Relaxed structures: In2GeSiO7

Biaxial strain was applied to In2GeSiO7 in the (001) plane. Positive strain is tensile. Indices refer to the conventional cell of the ordered crystal (Cm). The atoms and the rest of the lattice relaxed, so that the only stress is the imposed one.

In2GeSiO7 (Cm), -0.75% biaxial strain in the (001) plane, relaxed in PBEsol (VASP):
{"group": "Cm", "cell": {"a": 6.55, "b": 8.705, "c": 4.878, "beta": 101.55}, "sites": [["Ge", "2a", 0.2414, 0, 0.407], ["In", "4b", 0.0036, 0.3061, 0.9996], ["O", "2a", 0.0829, 0.5, 0.3062], ["O", "2a", 0.3828, 0, 0.7522], ["O", "2a", 0.4823, 0.5, 0.4542], ["O", "4b", 0.2468, 0.1724, 0.2193], ["O", "4b", 0.2673, 0.3453, 0.7789], ["Si", "2a", 0.2752, 0.5, 0.5849]]}

In2GeSiO7 (Cm), -1.5% biaxial strain in the (001) plane, relaxed in PBEsol (VASP):
{"group": "Cm", "cell": {"a": 6.501, "b": 8.639, "c": 4.908, "beta": 101.11}, "sites": [["Ge", "2a", 0.2457, 0, 0.4083], ["In", "4b", 0.0039, 0.3054, 0.9994], ["O", "2a", 0.0801, 0.5, 0.3095], ["O", "2a", 0.3793, 0, 0.7548], ["O", "2a", 0.4817, 0.5, 0.4478], ["O", "4b", 0.2483, 0.1743, 0.222], ["O", "4b", 0.267, 0.3449, 0.7771], ["Si", "2a", 0.2752, 0.5, 0.5828]]}

In2GeSiO7 (Cm), -2.25% biaxial strain in the (001) plane, relaxed in PBEsol (VASP):
{"group": "Cm", "cell": {"a": 6.451, "b": 8.573, "c": 4.938, "beta": 100.67}, "sites": [["Ge", "2a", 0.2499, 0, 0.4095], ["In", "4b", 0.004, 0.3046, 0.999], ["O", "2a", 0.0774, 0.5, 0.3128], ["O", "2a", 0.3756, 0, 0.7571], ["O", "2a", 0.4812, 0.5, 0.4421], ["O", "4b", 0.2496, 0.1763, 0.2245], ["O", "4b", 0.2667, 0.3444, 0.7753], ["Si", "2a", 0.2752, 0.5, 0.5809]]}

In2GeSiO7 (Cm), -2.25% biaxial strain in the (001) plane, other dimensions held, relaxed in PBEsol (VASP):
{"group": "Cm", "cell": {"a": 6.451, "b": 8.573, "c": 4.844, "beta": 101.74}, "sites": [["Ge", "2a", 0.2475, 0, 0.4066], ["In", "4b", 0.0049, 0.3046, 0.9997], ["O", "2a", 0.075, 0.5, 0.3102], ["O", "2a", 0.373, 0, 0.7614], ["O", "2a", 0.4782, 0.5, 0.4326], ["O", "4b", 0.252, 0.1781, 0.2292], ["O", "4b", 0.2678, 0.3448, 0.7757], ["Si", "2a", 0.2771, 0.5, 0.58]]}
